Relaxed structures: Cu2CdSiSe2Te2

The amount of Ag in Cu2CdSiSe2Te2 was varied, by putting it in place of one Cu atom in cells of 64, 40 and 16 atoms. In each cell the atoms and the lattice relaxed.

Cu2CdSiSe2Te2 (Fmm2), relaxed in LDA (GPAW):
{"group": "Fmm2", "cell": {"a": 8.205, "b": 8.272, "c": 11.189}, "sites": [["Cd", "4a", 0, 0, 0.2284], ["Cu", "8b", 0.25, 0.25, 0.4994], ["Se", "8d", 0.2253, 0, 0.6034], ["Si", "4a", 0, 0, 0.7298], ["Te", "8c", 0, 0.2329, 0.8728]]}

Ag substituting for Cu in Cu2CdSiSe2Te2 (Fmm2), 6.25% Ag, relaxed in HSE06 (our DFT code):
64
Lattice="8.4016 8.5301 0 -8.388 8.5165 0 -8.3948 -0.0068 11.4637" pbc="T T T"
Cu -2.086 2.121 0.012
Cu 2.1 2.133 0.001
Cu -6.292 6.389 0
Cu -2.094 6.391 -0.001
Cu 2.105 6.393 0
Cu -2.102 10.661 0.012
Cu 2.107 10.656 0.011
Te 0.01 1.927 1.514
Te -4.19 6.191 1.492
Te 4.215 6.241 1.481
Te 0.003 6.591 1.492
Te 0.003 10.473 1.503
Te 4.211 10.839 1.503
Te -4.198 10.854 1.514
Te -0.001 15.071 1.481
Si -4.193 4.253 3.098
Cd -0.015 4.266 3.06
Si -8.398 8.472 3.081
Cd -4.172 8.515 3.06
Si 0.005 8.528 3.098
Cd 4.207 8.53 3.096
Si -4.177 12.826 3.081
Cd 0.007 12.781 3.096
Se -6.535 8.364 4.424
Se -6.04 12.934 4.424
Se -6.043 4.231 4.494
Se -2.343 4.262 4.496
Se -10.235 8.506 4.501
Se -1.844 8.52 4.496
Se 1.856 8.55 4.494
Se -2.34 12.792 4.501
Cu -6.294 2.126 5.734
Cu -2.134 2.127 5.709
Cu -10.488 6.384 5.742
Cu -2.094 6.391 5.738
Ag -6.288 10.649 5.712
Cu -2.053 10.654 5.709
Cu -6.3 6.315 5.762
Cu 2.113 6.467 5.762
Te -4.211 1.939 7.242
Te 0.004 6.2 7.241
Te -4.191 6.582 7.241
Te 0.024 10.843 7.242
Te -8.396 6.202 7.257
Te -4.076 10.482 7.323
Te -8.5 10.816 7.323
Te -4.18 15.096 7.257
Si -8.387 4.252 8.845
Cd -4.197 4.26 8.819
Si -12.59 8.516 8.845
Cd 0.009 8.521 8.819
Cd -8.388 8.493 8.877
Si -4.165 8.514 8.859
Si -8.41 12.784 8.859
Cd -4.187 12.805 8.877
Se -6.535 4.256 10.238
Se -14.442 8.512 10.238
Se -6.024 8.521 10.246
Se -2.316 8.511 10.25
Se -10.259 12.787 10.25
Se -6.551 12.777 10.246
Se -10.223 4.25 10.257
Se -10.753 8.518 10.257
Cu -2.094 6.391 11.457

Ag substituting for Cu in Cu2CdSiSe2Te2 (Fmm2), 6.25% Ag, relaxed in PBEsol (our DFT code):
64
Lattice="8.3327 8.405 0 -8.3177 8.3902 0 -8.3252 -0.0074 11.3048" pbc="T T T"
Cu -2.068 2.087 0.007
Cu -2.083 10.505 0.007
Cu 2.091 10.499 0.006
Te -4.154 6.125 1.429
Te 4.178 6.175 1.42
Te 0.003 6.467 1.429
Te 0.004 10.343 1.438
Te 4.178 10.655 1.438
Te 0.003 14.823 1.42
Te 0.01 1.922 1.45
Te -4.162 10.671 1.45
Cd -0.016 4.201 3.039
Si -8.329 8.345 3.038
Cd -4.136 8.392 3.039
Si -4.14 12.638 3.038
Si -4.156 4.19 3.052
Si 0.005 8.402 3.052
Cd 4.176 8.407 3.076
Cd 0.006 12.591 3.076
Se -6.457 8.225 4.397
Se -6.012 12.758 4.397
Se -6.018 4.163 4.468
Se -2.298 4.199 4.475
Se -10.174 8.381 4.483
Se -1.853 8.394 4.475
Se 1.866 8.429 4.468
Se -2.295 12.602 4.483
Cu -2.121 2.096 5.627
Ag -6.235 10.491 5.623
Cu -2.03 10.497 5.627
Cu 2.091 10.499 5.649
Cu -6.249 6.211 5.68
Cu -10.401 6.289 5.658
Cu -2.076 6.296 5.652
Cu 2.097 6.382 5.68
Te -4.179 1.934 7.099
Te -8.327 6.133 7.114
Te 0.005 6.133 7.093
Te -4.157 6.459 7.093
Te 0.027 10.659 7.099
Te -4.142 14.85 7.114
Te -4.035 10.352 7.181
Te -8.434 10.631 7.181
Si -8.317 4.188 8.722
Cd -4.163 4.198 8.713
Si -12.484 8.39 8.722
Si -4.13 8.388 8.731
Cd 0.012 8.395 8.713
Si -8.339 12.595 8.731
Cd -8.317 8.364 8.775
Cd -4.152 12.619 8.775
Se -6.455 4.192 10.137
Se -14.347 8.385 10.137
Se -5.998 8.395 10.143
Se -2.271 8.387 10.142
Se -10.198 12.596 10.142
Se -6.471 12.588 10.143
Se -10.163 4.185 10.155
Se -10.638 8.393 10.155
Cu -6.242 2.094 11.303
Cu -10.401 6.289 11.298
Cu -6.239 6.292 11.3
Cu -2.076 6.296 11.295
Cu -6.23 14.691 11.3

Ag substituting for Cu in Cu2CdSiSe2Te2 (Fmm2), 6.25% Ag, relaxed in r2SCAN (our DFT code):
64
Lattice="8.4076 8.4908 0 -8.3901 8.4734 0 -8.3989 -0.0087 11.3763" pbc="T T T"
Cu -2.085 2.108 0.014
Cu -6.292 6.355 0.001
Cu -2.093 6.359 0
Cu 2.106 6.364 0.001
Cu -6.288 10.596 0.005
Cu -2.102 10.611 0.014
Cu 2.111 10.605 0.012
Te 4.219 6.227 1.439
Te 0.002 14.982 1.439
Te 0.012 1.928 1.477
Te -4.191 6.174 1.453
Te 0.004 6.545 1.453
Te 0.005 10.435 1.462
Te -4.198 10.791 1.477
Te 4.216 10.774 1.462
Si -4.192 4.231 3.073
Cd -0.015 4.244 3.055
Si -8.402 8.423 3.056
Cd -4.172 8.475 3.055
Si 0.006 8.488 3.073
Cd 4.212 8.491 3.092
Cd 0.009 12.719 3.092
Si -4.174 12.769 3.056
Se -6.533 8.295 4.402
Se -6.043 12.897 4.402
Se -6.052 4.204 4.479
Se -2.336 4.239 4.485
Se -10.246 8.462 4.49
Se -1.85 8.479 4.485
Se 1.865 8.515 4.479
Se -2.331 12.73 4.49
Ag -6.288 10.596 5.643
Cu -6.297 2.114 5.691
Cu -2.138 2.115 5.67
Cu -6.303 6.267 5.724
Cu -10.492 6.351 5.7
Cu -2.093 6.359 5.693
Cu 2.117 6.452 5.724
Cu -2.048 10.604 5.67
Te -4.216 1.94 7.158
Te -8.4 6.181 7.175
Te 0.006 6.183 7.154
Te -4.192 6.536 7.154
Te -4.072 10.444 7.242
Te -8.505 10.749 7.242
Te 0.029 10.779 7.158
Te -4.177 15.011 7.175
Si -8.391 4.228 8.779
Cd -4.2 4.239 8.767
Cd -8.389 8.448 8.829
Si -12.594 8.473 8.779
Si -4.164 8.472 8.788
Cd 0.014 8.48 8.767
Si -8.413 12.72 8.788
Cd -4.187 12.744 8.829
Se -10.235 4.226 10.201
Se -6.53 4.234 10.183
Se -14.454 8.468 10.183
Se -10.749 8.475 10.201
Se -6.031 8.479 10.187
Se -2.307 8.47 10.189
Se -10.27 12.722 10.189
Se -6.546 12.713 10.187
Cu -2.093 6.359 11.368

Ag substituting for Cu in Cu2CdSiSe2Te2 (Fmm2), 10% Ag, relaxed in HSE06 (our DFT code):
{"group": "C2", "cell": {"a": 18.822, "b": 11.492, "c": 13.314, "beta": 134.35}, "sites": [["Ag", "2b", 0, 0.3989, 0.5], ["Cd", "2a", 0, 0.1697, 0], ["Cd", "4c", 0.1021, 0.6743, 0.8022], ["Cd", "4c", 0.2009, 0.1657, 0.5987], ["Cu", "2b", 0, 0.9006, 0.5], ["Cu", "4c", 0.0981, 0.4002, 0.2953], ["Cu", "4c", 0.1026, 0.9013, 0.3032], ["Cu", "4c", 0.1951, 0.8998, 0.0956], ["Cu", "4c", 0.2002, 0.4, 0.098], ["Se", "4c", 0.041, 0.7937, 0.9088], ["Se", "4c", 0.0569, 0.2914, 0.8888], ["Se", "4c", 0.1542, 0.2841, 0.7245], ["Se", "4c", 0.1565, 0.7948, 0.6876], ["Se", "4c", 0.2473, 0.795, 0.5142], ["Si", "2a", 0, 0.6709, 0], ["Si", "4c", 0.1026, 0.1679, 0.8041], ["Si", "4c", 0.2016, 0.674, 0.6003], ["Te", "4c", 0.0355, 0.0309, 0.381], ["Te", "4c", 0.0648, 0.5406, 0.4113], ["Te", "4c", 0.1365, 0.5305, 0.1797], ["Te", "4c", 0.1634, 0.0328, 0.2183], ["Te", "4c", 0.2384, 0.0294, 0.9873]]}

Ag substituting for Cu in Cu2CdSiSe2Te2 (Fmm2), 10% Ag, relaxed in PBEsol (our DFT code):
{"group": "C2", "cell": {"a": 18.639, "b": 11.327, "c": 13.201, "beta": 134.61}, "sites": [["Ag", "2b", 0, 0.3983, 0.5], ["Cd", "2a", 0, 0.1713, 0], ["Cd", "4c", 0.1024, 0.6761, 0.8025], ["Cd", "4c", 0.2009, 0.1676, 0.5986], ["Cu", "2b", 0, 0.9004, 0.5], ["Cu", "4c", 0.0981, 0.4001, 0.2944], ["Cu", "4c", 0.1033, 0.901, 0.3043], ["Cu", "4c", 0.1939, 0.8994, 0.094], ["Cu", "4c", 0.2007, 0.3992, 0.0983], ["Se", "4c", 0.0405, 0.7971, 0.9061], ["Se", "4c", 0.0564, 0.2952, 0.8902], ["Se", "4c", 0.1556, 0.7982, 0.6885], ["Se", "4c", 0.1559, 0.2874, 0.7248], ["Se", "4c", 0.2482, 0.7983, 0.5136], ["Si", "2a", 0, 0.6708, 0], ["Si", "4c", 0.1026, 0.168, 0.804], ["Si", "4c", 0.2015, 0.6734, 0.6003], ["Te", "4c", 0.0373, 0.0272, 0.3834], ["Te", "4c", 0.0632, 0.5368, 0.4084], ["Te", "4c", 0.1385, 0.5267, 0.1816], ["Te", "4c", 0.1616, 0.0285, 0.2158], ["Te", "4c", 0.24, 0.0258, 0.9894]]}

Ag substituting for Cu in Cu2CdSiSe2Te2 (Fmm2), 10% Ag, relaxed in r2SCAN (our DFT code):
{"group": "C2", "cell": {"a": 18.806, "b": 11.403, "c": 13.318, "beta": 134.56}, "sites": [["Ag", "2b", 0, 0.3972, 0.5], ["Cd", "2a", 0, 0.1713, 0], ["Cd", "4c", 0.1024, 0.6761, 0.8025], ["Cd", "4c", 0.201, 0.1672, 0.5986], ["Cu", "2b", 0, 0.9008, 0.5], ["Cu", "4c", 0.0981, 0.4007, 0.2947], ["Cu", "4c", 0.1031, 0.9016, 0.3039], ["Cu", "4c", 0.1939, 0.9001, 0.094], ["Cu", "4c", 0.2004, 0.3998, 0.0981], ["Se", "4c", 0.0404, 0.7954, 0.9074], ["Se", "4c", 0.0567, 0.2934, 0.8891], ["Se", "4c", 0.1561, 0.2852, 0.7265], ["Se", "4c", 0.1562, 0.7967, 0.6877], ["Se", "4c", 0.2477, 0.797, 0.5143], ["Si", "2a", 0, 0.6708, 0], ["Si", "4c", 0.1028, 0.1678, 0.8044], ["Si", "4c", 0.2016, 0.6738, 0.6002], ["Te", "4c", 0.0364, 0.0286, 0.3821], ["Te", "4c", 0.064, 0.5385, 0.4097], ["Te", "4c", 0.1375, 0.5279, 0.1806], ["Te", "4c", 0.1625, 0.0301, 0.2171], ["Te", "4c", 0.2393, 0.0268, 0.9885]]}

Ag substituting for Cu in Cu2CdSiSe2Te2 (Fmm2), 25% Ag, relaxed in HSE06 (our DFT code):
16
Lattice="-0.0152 -4.2904 -5.793 -0.0152 -4.2904 5.793 -8.4393 -0.0304 0" pbc="T T T"
Cd -4.215 -4.282 -2.67
Si -0.048 -4.325 -2.652
Se -6.605 -4.445 -1.327
Se -1.879 -4.299 -1.222
Cu -2.117 -2.153 -0.055
Cu -2.133 -6.443 0.029
Ag -6.337 -2.168 -0.028
Cu -6.352 -6.458 0.065
Te -0.028 -6.649 1.548
Te -4.237 -6.237 1.548
Te -4.118 -2.327 1.574
Te -0.117 -1.979 1.574
Si -4.202 -4.271 3.141
Cd -0.035 -4.314 3.123
Se -6.084 -4.182 4.466
Se -2.371 -4.297 4.571

Ag substituting for Cu in Cu2CdSiSe2Te2 (Fmm2), 25% Ag, relaxed in PBEsol (our DFT code):
16
Lattice="-0.0181 -4.2328 -5.6945 -0.0181 -4.2328 5.6945 -8.3804 -0.0358 0" pbc="T T T"
Si -0.054 -4.269 -2.61
Cd -4.189 -4.217 -2.601
Se -6.54 -4.4 -1.271
Se -1.895 -4.243 -1.158
Cu -2.122 -6.358 0.019
Ag -6.294 -2.143 -0.042
Cu -2.104 -2.125 -0.05
Cu -6.312 -6.376 0.065
Te -0.034 -6.539 1.472
Te -4.21 -6.178 1.472
Te -4.092 -2.269 1.509
Te -0.117 -1.981 1.509
Cd -0.037 -4.266 3.093
Si -4.172 -4.215 3.085
Se -6.067 -4.119 4.424
Se -2.331 -4.241 4.536

Ag substituting for Cu in Cu2CdSiSe2Te2 (Fmm2), 25% Ag, relaxed in r2SCAN (our DFT code):
16
Lattice="-0.0205 -4.2761 -5.739 -0.0205 -4.2761 5.739 -8.4517 -0.0407 0" pbc="T T T"
Cd -4.23 -4.266 -2.625
Si -0.06 -4.317 -2.629
Se -6.621 -4.458 -1.302
Se -1.897 -4.286 -1.186
Ag -6.349 -2.169 -0.053
Cu -2.144 -6.424 0.03
Cu -2.123 -2.148 -0.046
Cu -6.37 -6.445 0.075
Te -0.037 -6.619 1.505
Te -4.25 -6.23 1.505
Te -4.126 -2.307 1.535
Te -0.12 -1.99 1.535
Si -4.207 -4.255 3.11
Cd -0.037 -4.307 3.114
Se -6.098 -4.155 4.437
Se -2.37 -4.286 4.553

Ag substituting for Cu in Cu2CdSiSe2Te2 (Fmm2), 25% Ag, relaxed in LDA (GPAW):
16
Lattice="-0.0167 -4.1795 -5.6482 -0.0167 -4.1795 5.6482 -8.2738 -0.0331 0" pbc="T T T"
Cd -4.133 -4.163 -2.586
Si -0.051 -4.212 -2.593
Se -6.439 -4.339 -1.258
Se -1.883 -4.189 -1.148
Cu -2.093 -6.278 0.025
Ag -6.214 -2.115 -0.03
Cu -2.077 -2.098 -0.039
Cu -6.23 -6.294 0.07
Te -0.032 -6.443 1.455
Te -4.155 -6.112 1.455
Te -4.042 -2.229 1.493
Te -0.112 -1.967 1.493
Si -4.119 -4.163 3.055
Cd -0.037 -4.212 3.062
Se -6.005 -4.069 4.39
Se -2.287 -4.187 4.5
